Cr4Al3 (I4/mmm)

The starting structure is a calculated one from the Alexandria database (agm003258690).

We optimised the atoms and lattice with plane-wave PBEsol in VASP, keeping the symmetry. For comparison we relaxed it with the machine-learned potential PET-OMat-S.

Computing times, on virtual CPUs of a shared Intel Xeon server
Method | k-points | One run
PBEsol (VASP) | 12×12×12 | not given
OFR2 (VASP) | 12×12×12 | not given
r2SCAN (VASP) | 12×12×12 | not given
PET-OMat-S | n/a | under 1 s on 1 CPU
PBEsol+DMFT (w2dynamics) | 12×12×12 | 13 min on 8 CPUs
One run is the wall time to compute the 7-atom cell from scratch, at fixed geometry with those k-points, plus any analysis of its bands, orbitals and charges, which differs between methods. DMFT's k-points and times are for primitive cells, which can have fewer atoms, and one run covers its bands and all the iterations of its loop.

The density of states is a broadened average over interpolated bands, and can be 20% or more from the value at the Fermi level itself. Bulk Cr4Al3 was computed with parallel spins. At its relaxed geometry under PBEsol, the lower of two antiparallel starts ends within 15 meV per magnetic atom, so the true order is left open.

data_Cr4Al3
_symmetry_space_group_name_H-M 'I4/mmm'
_symmetry_Int_Tables_number 139
_cell_length_a 2.952
_cell_length_b 2.952
_cell_length_c 20.157
_cell_angle_alpha 90
_cell_angle_beta 90
_cell_angle_gamma 90
loop_
_atom_site_label
_atom_site_fract_x
_atom_site_fract_y
_atom_site_fract_z
Al1 0 0 0
Al2 0 0 0.2929
Cr1 0 0 0.1343
Cr2 0 0 0.4248

At 0 K, PET-OMat-S finds no imaginary vibration in a supercell of 28 atoms.

Property | PBEsol | PET-OMat-S
Formation energy (eV/atom) | −0.123 | −0.133
Spin moment per atom (μB) | 0.11 | n/a
Volume per atom (Å³) | 12.55 | 13.03
Bulk modulus (GPa) | n/a | 132
Density of states at E_F (states/eV per atom) | 0.49 | n/a

It has no band gap in PBEsol, and the states at the Fermi level are mainly Cr d. Dynamical mean-field theory (PBEsol+DMFT in w2dynamics; U = 4.5 eV and J = 0.7 eV on Cr d) describes the paramagnet at 600 K. Such results depend on U and J. The paramagnet is a Fermi liquid. It has a mass enhancement of 1.4 and no large unscreened d moment.